Relaxed structures: Ba2SrTi3O9

The amount of Ta in Ba2SrTi3O9 was varied, by putting it in place of one Ti atom (site 1 of 2) in cells of 60 and 30 atoms. In each cell the atoms and the lattice relaxed.

Ta substituting for Ti (site 1 of 2) in Ba2SrTi3O9 (Pmm2), 8.33% Ta, relaxed in PBE:
60
Lattice="-0.0024 8.1667 0 -0.0012 4.0833 7.9802 11.9641 -0.0034 0" pbc="T T T"
O 1.9 1.837 0
O 5.987 1.838 0
O 10.065 1.81 0
Ti 1.974 3.673 0
Ti 5.932 3.676 0
Ta 10.011 3.743 0
O 3.968 3.811 0
O 8.012 3.825 0
O 0.015 3.902 0
O 1.925 5.913 0
O 5.981 5.915 0
O 10.036 5.875 0
Ti 1.942 7.749 0
Ti 5.963 7.758 0
Ti 10.008 7.775 0
O 3.968 7.906 0
O 8.013 7.9 0
O 11.953 7.927 0
Sr 0.036 1.602 2.02
Ba 3.959 1.683 2.002
Ba 7.97 1.682 2.015
O 1.932 3.836 1.99
O 5.978 3.83 1.988
O 10.035 3.854 1.991
Sr 0.047 5.753 2.032
Ba 3.96 5.792 2.002
Ba 7.961 5.809 2.021
O 1.922 7.91 1.998
O 5.979 7.909 1.998
O 10.033 7.903 1.992
Ti 1.951 3.676 3.979
Ti 5.97 3.68 3.982
Ti 10.018 3.671 4.028
O 3.962 3.816 3.985
O 8 3.817 3.986
O 11.961 3.869 3.989
O 1.907 5.913 3.994
O 5.975 5.915 3.994
O 10.053 5.919 4.002
Ti 1.95 7.759 4.001
Ti 5.969 7.763 3.998
Ti 10.017 7.755 3.952
O 3.961 7.899 3.995
O 7.999 7.9 3.994
O 11.96 7.953 3.991
O 1.906 9.996 3.986
O 5.974 9.998 3.986
O 10.051 10.003 3.978
Sr 0.045 9.836 5.949
O 1.923 3.827 5.983
O 5.98 3.826 5.982
O 10.034 3.82 5.988
Sr 0.034 5.685 5.961
Ba 3.958 5.767 5.978
Ba 7.969 5.765 5.965
O 1.931 7.919 5.99
O 5.977 7.913 5.992
O 10.034 7.937 5.989
Ba 3.959 9.875 5.978
Ba 7.96 9.892 5.959
